Ca2CrAs3 (P-1)

Ca2CrAs3 was modelled from Ca2CrN3 (P-1) by replacing N by As.

We optimised the atoms and lattice with plane-wave PBEsol in our DFT code, keeping the symmetry. For comparison we relaxed it with the machine-learned potential MACE-MPA-0.

Computing times, on virtual CPUs of a shared AMD EPYC server
Method | k-points | One run
PBEsol (our DFT code) | 6×5×5 | 1.7 min on 1 CPU
r2SCAN (our DFT code) | 6×5×5 | 66 s on 2 CPUs
HSE06 (VASP) | 3×3×3 | not given
MACE-MPA-0 | n/a | under 1 s on 1 CPU
PBEsol+DMFT (w2dynamics) | 6×6×4 | not given
One run is the wall time to compute the 12-atom cell from scratch, at fixed geometry with those k-points, plus any analysis of its bands, orbitals and charges, which differs between methods. DMFT's k-points and times are for primitive cells, which can have fewer atoms, and one run covers its bands and all the iterations of its loop.

The cell's proportions changed by 29% as it relaxed. The properties listed below are for a state with no moment on Cr. The density of states is a broadened average over interpolated bands, and can be 20% or more from the value at the Fermi level itself.

data_Ca2CrAs3
_symmetry_space_group_name_H-M 'P-1'
_symmetry_Int_Tables_number 2
_cell_length_a 6.084
_cell_length_b 6.148
_cell_length_c 7.923
_cell_angle_alpha 96.99
_cell_angle_beta 111.02
_cell_angle_gamma 105.72
loop_
_atom_site_label
_atom_site_fract_x
_atom_site_fract_y
_atom_site_fract_z
As1 0.1529 0.3685 0.2507
As2 0.7504 0.1056 0.506
As3 0.302 0.2238 0.9564
Ca1 0.262 0.8259 0.1273
Ca2 0.2927 0.5026 0.6755
Cr1 0.9518 0.0411 0.3189

Formation energy (eV/atom): PBEsol gives −0.695, MACE-MPA-0 gives −0.681
Volume per atom (Å³): PBEsol gives 21.52, MACE-MPA-0 gives 23.13
Bulk modulus (GPa): PBEsol gives 51, MACE-MPA-0 gives 34
Density of states within 0.4 eV of E_F (states/eV per atom): PBEsol gives 0.49

It has no band gap in PBEsol, and the states at the Fermi level are mainly Cr d and As p. GAM in the program VASP disagrees on the formation energy, giving −0.231 eV/atom. The hybrid HSE06 in our DFT code has no result, as it relaxes the crystal to another structure. The hybrid HISS in our DFT code has no result, as it relaxes the crystal to another structure. Dynamical mean-field theory (PBEsol+DMFT in w2dynamics; U = 5.7 eV and J = 0.7 eV on Cr d; a static U of 2 eV on As p) describes the paramagnet at 600 K. Such results depend on U and J, and some true Mott insulators stay metals. The paramagnet is a Fermi liquid. It has a mass enhancement of 1.6 and unscreened d moments of up to 0.8 μB.

At 0 K, PBEsol finds no imaginary vibration at the zone centre, though MACE-MPA-0 finds it unstable, with imaginary vibration in a supercell of 48 atoms (down to 26i cm⁻¹).